Computed properties of MoCu2Ni (P4/mmm)

This crystal was modelled from MoRu2Ni (P4/mmm) by replacing Ru by Cu.

Method
r2SCAN: meta-GGA DFT (our DFT code), gave the structure
HSE06: hybrid DFT (our DFT code), relaxed for itself
PBEsol: plane-wave DFT (our DFT code), relaxed for itself
PBEsol+SOC: plane-wave DFT (VASP), at the r2SCAN geometry

Computing times, on virtual CPUs of a shared AMD EPYC server
Method | k-points | One run
r2SCAN (our DFT code) | 10×10×10 | 32 s on 1 CPU
r2SCAN (VASP) | 10×10×10 | not given
PBEsol (our DFT code) | 10×10×10 | 26 s on 1 CPU
PBEsol+SOC (VASP) | 10×10×10 | not given
r2SCAN+rVV10 (our DFT code) | 10×10×10 | 20 s on 1 CPU
HSE12s (our DFT code) | 8×8×8 | 54 s on 2 CPUs
HSE06 (our DFT code) | 8×8×8 | 49 s on 2 CPUs
PBEsol+DMFT (w2dynamics) | 18×18×14 | not given
One run is the wall time to compute the 4-atom cell from scratch, at fixed geometry with those k-points, plus any analysis of its bands, orbitals and charges, which differs between methods. DMFT's k-points and times are for primitive cells, which can have fewer atoms, and one run covers its bands and all the iterations of its loop.

The cell's proportions changed by 23% as it relaxed. A machine-learned potential finds that this structure, once disturbed, distorts and gains at least 175 meV per atom. The properties listed below are for a state with no moment on Ni. The Fermi velocity is from interpolated bands, which at times puts it 10 to 20% too low. HSE06 tends to make a metal's bands too wide and its moments too large, so a GGA is often nearer to measurement. The density of states is a broadened average over interpolated bands, and can be 20% or more from the value at the Fermi level itself. A review of the runs doubts the volume per atom, formation energy, density of states, mean Fermi velocity and highest phonon at Γ from r2SCAN (our DFT code), r2SCAN+rVV10 (our DFT code), HSE12s (our DFT code) and HSE06 (our DFT code), as a missing or small moment may come from starting with too little spin, or none.

Structure
The crystal is tetragonal (P4/mmm). Its primitive cell in extended XYZ format, in Å:
4
Lattice="3.465 0 0 0 3.465 0 0 0 4.1738" pbc="T T T"
Ni 1.733 1.733 0
Mo 0 0 0
Cu 0 1.733 2.087
Cu 1.733 0 2.087

Properties
Formation energy (eV/atom): r2SCAN gives 0.416, HSE06 gives 0.537, PBEsol gives 0.385
Volume per atom (Å³): r2SCAN gives 12.53, HSE06 gives 12.69, PBEsol gives 12.35
Density of states at E_F (states/eV per atom): r2SCAN gives 1.31, HSE06 gives 0.75, PBEsol gives 1.58, PBEsol+SOC gives 1.50
Highest phonon at Γ (cm⁻¹): r2SCAN gives 238, HSE06 gives 244, PBEsol gives 236
Mean Fermi velocity (10⁵ m/s): r2SCAN gives 2.7, HSE06 gives 4.1, PBEsol gives 2.4

It has no band gap in r2SCAN, and the states at the Fermi level are mainly Mo d and Ni d. It has none in HSE12s or HSE06 either. Dynamical mean-field theory (PBEsol+DMFT in w2dynamics; U = 3.2 eV and J = 0.53 eV on Mo d; U = 8.5 eV and J = 0.93 eV on Ni d) describes the paramagnet at 600 K. Such results depend on U and J. The paramagnet is a Fermi liquid. It has a mass enhancement of 1.4 and no large unscreened d moment.

Stability
At 0 K, r2SCAN finds no imaginary vibration at the zone centre, though PBEsol finds almost no stiffness against one strain. In r2SCAN it is unstable against its elements.